Relaxed structures: InTe

In InTe at 1 GPa, every Te atom was replaced by S or Se. Each began in the structure of InTe, and the atoms and the lattice relaxed at 1 GPa within its symmetry.

InS (Fm-3m), at 1 GPa, relaxed in PBE (Quantum ESPRESSO):
{"group": "Fm-3m", "cell": {"a": 5.654}, "sites": [["In", "4a", 0, 0, 0], ["S", "4b", 0, 0, 0.5]]}

InSe (Fm-3m), at 1 GPa, relaxed in PBE (Quantum ESPRESSO):
{"group": "Fm-3m", "cell": {"a": 5.881}, "sites": [["In", "4a", 0, 0, 0], ["Se", "4b", 0, 0, 0.5]]}
